Computed properties of LiScSeTe (P3m1)

The starting structure is a calculated one, made by putting other elements into a structure from the Materials Project or the Crystallography Open Database and relaxing it with the learned potential PET-OMat.

We optimised the atoms and lattice with plane-wave r2SCAN in VASP, keeping the symmetry. We then ran the hybrid HSE06 (VASP) on the result.

Computing times, on virtual CPUs of a shared Intel Xeon server
Method | k-points | One run
r2SCAN (VASP) | 9×9×5 | 2.1 min on 1 CPU
MVS (VASP) | 9×9×5 | 2.1 min on 1 CPU
r2SCAN+rVV10 (VASP) | 9×9×5 | 2.5 min on 1 CPU
HSE06 (VASP) | 5×5×3 | 4.5 min on 2 CPUs
DD-PBE0 (VASP) | 5×5×3 | 2.3 min on 2 CPUs
One run is the wall time to compute the 4-atom cell from scratch, at fixed geometry with those k-points, plus any analysis of its bands, orbitals and charges, which differs between methods. One run of DD-PBE0 (VASP) leaves out the run for its permittivity.

Spin-orbit coupling is left out of the properties listed below, though the crystal holds Te. For the thermal conductivity, force constants were fitted to randomly displaced supercells, with k-meshes of their own, for the phonons' Boltzmann equation with three-phonon, four-phonon and isotope scattering. The crystal is perfect, ordered and at its 0 K volume, and conduction and scattering by electrons are left out. With r2SCAN or PBEsol, half of about 90 measured crystals came within a fifth and nine in ten within a factor of 2, not counting the softest and most anharmonic, for which no value is given. Where no program gave Born charges under r2SCAN, PBEsol's were used, which in eleven tests changed a value by up to 4%. A random alloy can conduct several times less than an ordered one, and tens of times less if its masses differ widely. A learned potential lacks long-range dipole forces, and is typically 10 to 25% from DFT.

The crystal is trigonal, P3m1 (No. 156), with a = 4.086 Å, c = 7.091 Å. Its sites are Li 1a (0, 0, 0.999); Sc 1b (1/3, 2/3, 0.461); Se 1a (0, 0, 0.647); Te 1c (2/3, 1/3, 0.204).

At 0 K, PBEsol in the program VASP finds almost no stiffness against one strain, though PBEsol in the program GPAW finds no imaginary vibration at the zone centre.

Method | Band gap (eV) | Formation energy (eV/atom) | Volume per atom (Å³) | Mean lattice thermal conductivity at 300 K (W/(m K))
r2SCAN | 1.35 | −1.578 | 25.63 | 5.40
HSE06 | 1.86 | n/a | n/a | n/a

In r2SCAN the gap is indirect; the valence edge is mainly Te p and Se p; the conduction edge is mainly Sc d. WC in the program Quantum ESPRESSO disagrees on the band gap, giving 0.86 eV. PBEsol in the program VASP disagrees on the band gap, giving 0.86 eV.